Relaxed structures: MnPtCu2

Hydrostatic pressure was applied to MnPtCu2. The atoms and the lattice relaxed at each pressure.

MnPtCu2 (P4/mmm), spin-polarized, relaxed in vdW-DF (SIESTA):
{"group": "P4/mmm", "cell": {"a": 3.831, "c": 3.878}, "sites": [["Cu", "2e", 0, 0.5, 0.5], ["Mn", "1a", 0, 0, 0], ["Pt", "1c", 0.5, 0.5, 0]]}

MnPtCu2 (P4/mmm), at 2.5 GPa, spin-polarized, relaxed in PBEsol (VASP):
{"group": "P4/mmm", "cell": {"a": 3.718, "c": 3.688}, "sites": [["Cu", "2e", 0, 0.5, 0.5], ["Mn", "1a", 0, 0, 0], ["Pt", "1c", 0.5, 0.5, 0]]}

MnPtCu2 (P4/mmm), at 2.5 GPa, spin-polarized, relaxed in LDA (our DFT code):
{"group": "P4/mmm", "cell": {"a": 3.681, "c": 3.633}, "sites": [["Cu", "2e", 0, 0.5, 0.5], ["Mn", "1a", 0, 0, 0], ["Pt", "1c", 0.5, 0.5, 0]]}

MnPtCu2 (P4/mmm), at 2.5 GPa, spin-polarized, relaxed in vdW-DF (SIESTA):
{"group": "P4/mmm", "cell": {"a": 3.811, "c": 3.846}, "sites": [["Cu", "2e", 0, 0.5, 0.5], ["Mn", "1a", 0, 0, 0], ["Pt", "1c", 0.5, 0.5, 0]]}

MnPtCu2 (P4/mmm), at 5 GPa, spin-polarized, relaxed in PBEsol (VASP):
{"group": "P4/mmm", "cell": {"a": 3.704, "c": 3.671}, "sites": [["Cu", "2e", 0, 0.5, 0.5], ["Mn", "1a", 0, 0, 0], ["Pt", "1c", 0.5, 0.5, 0]]}

MnPtCu2 (P4/mmm), at 5 GPa, spin-polarized, relaxed in LDA (our DFT code):
{"group": "P4/mmm", "cell": {"a": 3.668, "c": 3.616}, "sites": [["Cu", "2e", 0, 0.5, 0.5], ["Mn", "1a", 0, 0, 0], ["Pt", "1c", 0.5, 0.5, 0]]}

MnPtCu2 (P4/mmm), at 5 GPa, spin-polarized, relaxed in r2SCAN (our DFT code):
{"group": "P4/mmm", "cell": {"a": 3.725, "c": 3.721}, "sites": [["Cu", "2e", 0, 0.5, 0.5], ["Mn", "1a", 0, 0, 0], ["Pt", "1c", 0.5, 0.5, 0]]}

MnPtCu2 (P4/mmm), at 5 GPa, spin-polarized, relaxed in vdW-DF (SIESTA):
{"group": "P4/mmm", "cell": {"a": 3.797, "c": 3.813}, "sites": [["Cu", "2e", 0, 0.5, 0.5], ["Mn", "1a", 0, 0, 0], ["Pt", "1c", 0.5, 0.5, 0]]}

MnPtCu2 (P4/mmm), at 7.5 GPa, spin-polarized, relaxed in PBEsol (VASP) (doubtful):
{"group": "P4/mmm", "cell": {"a": 3.691, "c": 3.654}, "sites": [["Cu", "2e", 0, 0.5, 0.5], ["Mn", "1a", 0, 0, 0], ["Pt", "1c", 0.5, 0.5, 0]]}

MnPtCu2 (P4/mmm), at 7.5 GPa, spin-polarized, relaxed in LDA (our DFT code) (doubtful):
{"group": "P4/mmm", "cell": {"a": 3.656, "c": 3.6}, "sites": [["Cu", "2e", 0, 0.5, 0.5], ["Mn", "1a", 0, 0, 0], ["Pt", "1c", 0.5, 0.5, 0]]}

MnPtCu2 (P4/mmm), at 7.5 GPa, spin-polarized, relaxed in r2SCAN (our DFT code) (doubtful):
{"group": "P4/mmm", "cell": {"a": 3.712, "c": 3.702}, "sites": [["Cu", "2e", 0, 0.5, 0.5], ["Mn", "1a", 0, 0, 0], ["Pt", "1c", 0.5, 0.5, 0]]}

MnPtCu2 (P4/mmm), at 7.5 GPa, spin-polarized, relaxed in vdW-DF (SIESTA):
{"group": "P4/mmm", "cell": {"a": 3.781, "c": 3.793}, "sites": [["Cu", "2e", 0, 0.5, 0.5], ["Mn", "1a", 0, 0, 0], ["Pt", "1c", 0.5, 0.5, 0]]}

MnPtCu2 (P4/mmm), at 10 GPa, spin-polarized, relaxed in PBEsol (VASP) (doubtful):
{"group": "P4/mmm", "cell": {"a": 3.678, "c": 3.638}, "sites": [["Cu", "2e", 0, 0.5, 0.5], ["Mn", "1a", 0, 0, 0], ["Pt", "1c", 0.5, 0.5, 0]]}

MnPtCu2 (P4/mmm), at 10 GPa, spin-polarized, relaxed in LDA (our DFT code) (doubtful):
{"group": "P4/mmm", "cell": {"a": 3.644, "c": 3.585}, "sites": [["Cu", "2e", 0, 0.5, 0.5], ["Mn", "1a", 0, 0, 0], ["Pt", "1c", 0.5, 0.5, 0]]}

MnPtCu2 (P4/mmm), at 10 GPa, spin-polarized, relaxed in r2SCAN (our DFT code) (doubtful):
{"group": "P4/mmm", "cell": {"a": 3.699, "c": 3.684}, "sites": [["Cu", "2e", 0, 0.5, 0.5], ["Mn", "1a", 0, 0, 0], ["Pt", "1c", 0.5, 0.5, 0]]}

MnPtCu2 (P4/mmm), at 10 GPa, spin-polarized, relaxed in vdW-DF (SIESTA):
{"group": "P4/mmm", "cell": {"a": 3.767, "c": 3.773}, "sites": [["Cu", "2e", 0, 0.5, 0.5], ["Mn", "1a", 0, 0, 0], ["Pt", "1c", 0.5, 0.5, 0]]}
